Relaxed structures: GaAlBN3

In GaAlBN3, every Ga atom was replaced by Sc, Y or In. Each began in the structure of GaAlBN3, and the atoms and the lattice relaxed within its symmetry.

ScAlBN3 (Cmcm), held on the lattice of GaAlBN3, relaxed in rev-vdW-DF2 (VASP):
{"group": "Cmcm", "cell": {"a": 2.906, "b": 15.938, "c": 5.218}, "sites": [["Al", "4c", 0, 0.4435, 0.25], ["B", "4c", 0, 0.2093, 0.75], ["N", "4c", 0, 0.1191, 0.75], ["N", "4c", 0, 0.2547, 0.25], ["N", "4c", 0, 0.4479, 0.75], ["Sc", "4c", 0, 0.1305, 0.25]]}
